Relaxed structures: Nb3W3Ga2

Biaxial strain was applied to Nb3W3Ga2 in the (11-20) plane. Positive strain is tensile. Indices refer to the conventional cell of the ordered crystal (R32). On the cubic axes of the simpler crystal in which Nb and W aren't told apart, (11-20) is of the type {110}. The atoms and the rest of the lattice relaxed, so that the only stress is the imposed one.

Nb3W3Ga2 (R32), +0.5% biaxial strain in the (11-20) plane, relaxed in r2SCAN (VASP):
{"group": "C2", "cell": {"a": 7.176, "b": 7.134, "c": 5.087, "beta": 90.43}, "sites": [["Ga", "4c", 0.2488, 0.2501, 0.2497], ["Nb", "2a", 0, 0.5063, 0], ["Nb", "4c", 0.1257, 0.125, 0.7442], ["W", "2b", 0, 0.4994, 0.5], ["W", "4c", 0.1218, 0.872, 0.249]]}

Nb3W3Ga2 (R32), +0.5% biaxial strain in the (11-20) plane, relaxed in PBEsol (GPAW):
{"group": "C2", "cell": {"a": 7.141, "b": 7.09, "c": 5.057, "beta": 90.25}, "sites": [["Ga", "4c", 0.2482, 0.25, 0.2487], ["Nb", "2a", 0, 0.5048, 0], ["Nb", "4c", 0.126, 0.1245, 0.7456], ["W", "2b", 0, 0.5018, 0.5], ["W", "4c", 0.1223, 0.8722, 0.2519]]}

Nb3W3Ga2 (R32), +1% biaxial strain in the (11-20) plane, relaxed in r2SCAN (VASP):
{"group": "C2", "cell": {"a": 7.211, "b": 7.098, "c": 5.113, "beta": 90.43}, "sites": [["Ga", "4c", 0.2485, 0.25, 0.2497], ["Nb", "2a", 0, 0.5064, 0], ["Nb", "4c", 0.1251, 0.1262, 0.7452], ["W", "2b", 0, 0.5, 0.5], ["W", "4c", 0.1212, 0.8706, 0.2508]]}

Nb3W3Ga2 (R32), +1% biaxial strain in the (11-20) plane, relaxed in PBEsol (GPAW):
{"group": "C2", "cell": {"a": 7.177, "b": 7.055, "c": 5.082, "beta": 90.25}, "sites": [["Ga", "4c", 0.2479, 0.2499, 0.2486], ["Nb", "2a", 0, 0.505, 0], ["Nb", "4c", 0.1254, 0.1257, 0.7458], ["W", "2b", 0, 0.502, 0.5], ["W", "4c", 0.1213, 0.8709, 0.2526]]}

Nb3W3Ga2 (R32), +1.5% biaxial strain in the (11-20) plane, relaxed in r2SCAN (VASP):
{"group": "C2", "cell": {"a": 7.247, "b": 7.065, "c": 5.138, "beta": 90.43}, "sites": [["Ga", "4c", 0.248, 0.2499, 0.2495], ["Nb", "2a", 0, 0.5066, 0], ["Nb", "4c", 0.1247, 0.127, 0.7462], ["W", "2b", 0, 0.5005, 0.5], ["W", "4c", 0.1207, 0.8695, 0.2531]]}

Nb3W3Ga2 (R32), +1.5% biaxial strain in the (11-20) plane, relaxed in PBEsol (GPAW):
{"group": "C2", "cell": {"a": 7.212, "b": 7.022, "c": 5.107, "beta": 90.25}, "sites": [["Ga", "4c", 0.2476, 0.2498, 0.2485], ["Nb", "2a", 0, 0.5051, 0], ["Nb", "4c", 0.125, 0.1267, 0.7461], ["W", "2b", 0, 0.5024, 0.5], ["W", "4c", 0.1207, 0.8697, 0.2535]]}

Nb3W3Ga2 (R32), +1.5% biaxial strain in the (11-20) plane, other dimensions held, relaxed in r2SCAN (VASP):
{"group": "C2", "cell": {"a": 7.247, "b": 7.178, "c": 5.138, "beta": 90.43}, "sites": [["Ga", "4c", 0.2489, 0.2503, 0.2499], ["Nb", "2a", 0, 0.5071, 0], ["Nb", "4c", 0.1251, 0.1258, 0.7443], ["W", "2b", 0, 0.499, 0.5], ["W", "4c", 0.121, 0.8709, 0.2496]]}

Nb3W3Ga2 (R32), +1.5% biaxial strain in the (11-20) plane, other dimensions held, relaxed in PBEsol (GPAW):
{"group": "C2", "cell": {"a": 7.212, "b": 7.127, "c": 5.107, "beta": 90.25}, "sites": [["Ga", "4c", 0.2479, 0.2501, 0.2486], ["Nb", "2a", 0, 0.5057, 0], ["Nb", "4c", 0.1255, 0.1255, 0.7453], ["W", "2b", 0, 0.5017, 0.5], ["W", "4c", 0.1211, 0.8708, 0.2524]]}
